Relaxed structures: In3Al2P3As2

One point defect at a time was put into In3Al2P3As2: In vacancy (site 1 of 3); P-on-In antisite (site 2 of 3). The perfect cell has 30 atoms. Its lattice was held, and the atoms relaxed.

In3Al2P3As2 (Cm), relaxed in r2SCAN (VASP):
{"group": "Cm", "cell": {"a": 13.602, "b": 4.103, "c": 10.055, "beta": 119.38}, "sites": [["Al", "2a", 0.0012, 0, 0.0035], ["Al", "2a", 0.3017, 0.5, 0.1966], ["As", "2a", 0.0003, 0, 0.7594], ["As", "2a", 0.1027, 0.5, 0.1389], ["In", "2a", 0.0934, 0.5, 0.3957], ["In", "2a", 0.21, 0, 0.814], ["In", "2a", 0.3937, 0, 0.5897], ["P", "2a", 0.1948, 0, 0.5515], ["P", "2a", 0.316, 0.5, 0.9703], ["P", "2a", 0.3862, 0, 0.3305]]}

In3Al2P3As2 (Cm), relaxed in PBEsol (VASP):
{"group": "Cm", "cell": {"a": 13.575, "b": 4.097, "c": 10.026, "beta": 119.46}, "sites": [["Al", "2a", 0.0009, 0, 0.0035], ["Al", "2a", 0.3021, 0.5, 0.197], ["As", "2a", 0.0002, 0, 0.7587], ["As", "2a", 0.1028, 0.5, 0.1397], ["In", "2a", 0.0937, 0.5, 0.3964], ["In", "2a", 0.2099, 0, 0.8137], ["In", "2a", 0.3935, 0, 0.5892], ["P", "2a", 0.195, 0, 0.5516], ["P", "2a", 0.3152, 0.5, 0.9693], ["P", "2a", 0.3867, 0, 0.3309]]}

A neutral In vacancy (site 1 of 3) in In3Al2P3As2 (Cm), 30-atom cell, relaxed in r2SCAN (VASP):
29
Lattice="-6.8009 -6.1542 -0.0052 -6.8009 6.1542 -0.0052 4.9394 0 -8.7584" pbc="T T T"
Al -1.874 -1.997 -8.753
Al -8.628 0 -8.761
Al -1.874 1.997 -8.753
As -1.137 -4.076 -7.588
As -1.137 4.076 -7.588
As -1.188 0 -7.462
Al -5.513 -1.995 -7.031
Al 1.27 0 -6.992
Al -5.513 1.995 -7.031
P -5.03 -4.076 -5.857
P -5.03 4.076 -5.857
P -5.133 0 -5.778
In -2.509 -4.156 -5.281
In -2.509 4.156 -5.281
In -2.644 0 -5.224
P -8.457 0 -3.977
P -1.948 -2.075 -3.901
P -1.948 2.075 -3.901
In -6.223 -3.935 -3.586
In -6.223 3.935 -3.586
As -5.669 -1.667 -2.167
As 1.212 0 -2.17
As -5.669 1.667 -2.167
In -9.75 0 -1.769
In -3.094 -2.022 -1.607
In -3.094 2.022 -1.607
P -9.182 -2.031 -0.298
P -9.182 2.031 -0.298
P -2.336 0 -0.227

A neutral In vacancy (site 1 of 3) in In3Al2P3As2 (Cm), 30-atom cell, relaxed in PBEsol (VASP):
29
Lattice="-6.7877 -6.1458 -0.0024 -6.7877 6.1458 -0.0024 4.9335 0 -8.7287" pbc="T T T"
Al -8.605 0 -8.726
As -1.123 -4.064 -7.555
As -1.123 4.064 -7.555
As -1.194 0 -7.435
Al -5.482 -1.978 -6.982
Al 1.271 0 -6.964
Al -5.482 1.978 -6.982
P -5 -4.072 -5.821
P -5 4.072 -5.821
P -5.153 0 -5.666
In -2.481 -4.162 -5.246
In -2.642 0 -5.201
In -2.481 4.162 -5.246
P -1.945 -2.073 -3.877
P -8.344 0 -3.934
P -1.945 2.073 -3.877
In -6.207 -3.924 -3.564
In -6.207 3.924 -3.564
As -5.695 -1.583 -2.222
As 1.217 0 -2.174
As -5.695 1.583 -2.222
In -9.723 0 -1.774
In -3.128 -2.017 -1.603
In -3.128 2.017 -1.603
P -9.178 -2.031 -0.303
P -9.178 2.031 -0.303
P -2.342 0 -0.236
Al -6.8 -1.994 -0.023
Al -6.8 1.994 -0.023

A neutral P-on-In antisite (site 2 of 3) in In3Al2P3As2 (Cm), 30-atom cell, relaxed in r2SCAN (VASP):
30
Lattice="-6.8009 -6.1542 -0.0052 -6.8009 6.1542 -0.0052 4.9394 0 -8.7584" pbc="T T T"
Al -1.84 -2.051 -8.756
Al -8.67 -0.007 -8.733
Al -1.869 2.059 -8.728
As -1.159 -4.096 -7.539
As -1.159 -0.007 -7.539
As -1.148 4.103 -7.537
Al -5.519 -2.051 -7.061
Al 1.271 -0.025 -7.058
Al -5.529 2.076 -7.063
P -5.037 -4.112 -5.898
P -5.037 0.009 -5.898
P -5.068 4.103 -5.843
In -2.552 -4.09 -5.277
In -2.552 -0.012 -5.277
In -2.56 4.103 -5.292
P -8.732 0.002 -3.938
P -1.931 2.049 -3.933
P -2.005 -2.051 -3.81
In -6.21 -4.099 -3.619
In -6.21 -0.003 -3.619
In -6.252 4.103 -3.556
As -5.607 -6.139 -2.103
As -5.54 -2.051 -2.134
As -5.607 2.036 -2.103
P -3.015 -2.051 -1.636
In -9.82 0.027 -1.639
In -3.019 2.024 -1.634
P -9.143 -2.051 -0.29
P -2.358 -0.071 -0.296
P -9.159 2.122 -0.301

A neutral P-on-In antisite (site 2 of 3) in In3Al2P3As2 (Cm), 30-atom cell, relaxed in PBEsol (VASP):
30
Lattice="-6.7877 -6.1458 -0.0024 -6.7877 6.1458 -0.0024 4.9335 0 -8.7287" pbc="T T T"
Al -1.835 -2.049 -8.725
Al -1.87 2.058 -8.695
Al -1.87 6.136 -8.695
As -1.159 -4.092 -7.505
As -1.159 -0.005 -7.505
As -1.147 4.097 -7.5
Al -5.501 -2.049 -7.03
Al 1.274 -0.026 -7.033
Al -5.514 2.075 -7.035
P -5.018 -4.108 -5.874
P -5.018 0.01 -5.874
P -5.053 4.097 -5.815
In -2.555 4.097 -5.263
In -2.545 -4.085 -5.248
In -2.545 -0.012 -5.248
P -8.708 0.001 -3.916
P -1.921 2.047 -3.914
P -2 -2.049 -3.79
In -6.192 -4.092 -3.607
In -6.192 -0.005 -3.607
In -6.241 4.097 -3.543
As -5.593 -6.129 -2.098
As -5.507 -2.049 -2.125
As -5.593 2.032 -2.098
P -3.008 -2.049 -1.631
In -9.799 0.03 -1.629
In -3.012 2.019 -1.627
P -9.129 -2.049 -0.294
P -2.365 -0.088 -0.311
P -9.153 2.137 -0.313
